Relaxed structures: YAl

In YAl, every Al atom was replaced by Si, Co or Ag. Each began in the structure of YAl, and the atoms and the lattice relaxed within its symmetry.

YAl (Cmcm), relaxed in WC (SIESTA):
{"group": "Cmcm", "cell": {"a": 3.729, "b": 11.564, "c": 4.423}, "sites": [["Al", "4c", 0, 0.4319, 0.75], ["Y", "4c", 0, 0.1546, 0.75]]}

YSi (Cmcm), relaxed in PBEsol (our DFT code):
{"group": "Cmcm", "cell": {"a": 4.234, "b": 10.468, "c": 3.8}, "sites": [["Si", "4c", 0, 0.424, 0.25], ["Y", "4c", 0, 0.1406, 0.25]]}

YSi (Cmcm), relaxed in HSE06 (our DFT code):
{"group": "Cmcm", "cell": {"a": 4.287, "b": 10.53, "c": 3.819}, "sites": [["Si", "4c", 0, 0.4241, 0.25], ["Y", "4c", 0, 0.1399, 0.25]]}

YCo (Cmcm), relaxed in PBEsol (our DFT code):
{"group": "Cmcm", "cell": {"a": 3.987, "b": 10.111, "c": 3.817}, "sites": [["Co", "4c", 0, 0.4431, 0.25], ["Y", "4c", 0, 0.1445, 0.25]]}

YCo (Cmcm), relaxed in WC (SIESTA):
{"group": "Cmcm", "cell": {"a": 3.941, "b": 10.151, "c": 3.806}, "sites": [["Co", "4c", 0, 0.4413, 0.25], ["Y", "4c", 0, 0.1444, 0.25]]}

YAg (Cmcm), relaxed in PBEsol (our DFT code):
{"group": "Cmcm", "cell": {"a": 3.683, "b": 10.867, "c": 4.739}, "sites": [["Ag", "4c", 0, 0.4209, 0.75], ["Y", "4c", 0, 0.1421, 0.75]]}

YAg (Cmcm), relaxed in WC (SIESTA):
{"group": "Cmcm", "cell": {"a": 3.642, "b": 10.911, "c": 4.713}, "sites": [["Ag", "4c", 0, 0.4203, 0.75], ["Y", "4c", 0, 0.1429, 0.75]]}

YCo (Cmcm), held on the lattice of YAl, spin-polarized, relaxed in PBEsol (our DFT code):
{"group": "Cmcm", "cell": {"a": 3.717, "b": 11.575, "c": 4.426}, "sites": [["Co", "4c", 0, 0.4623, 0.75], ["Y", "4c", 0, 0.1266, 0.75]]}

YCo (Cmcm), held on the lattice of YAl, spin-polarized, relaxed in HSE06 (our DFT code) (doubtful):
{"group": "Cmcm", "cell": {"a": 4.0, "b": 11.45, "c": 4.358}, "sites": [["Co", "4c", 0, 0.4623, 0.75], ["Y", "4c", 0, 0.1364, 0.75]]}

YCo (Cmcm), held on the lattice of YAl, spin-polarized, relaxed in WC (SIESTA):
{"group": "Cmcm", "cell": {"a": 3.729, "b": 11.564, "c": 4.423}, "sites": [["Co", "4c", 0, 0.4619, 0.75], ["Y", "4c", 0, 0.1269, 0.75]]}
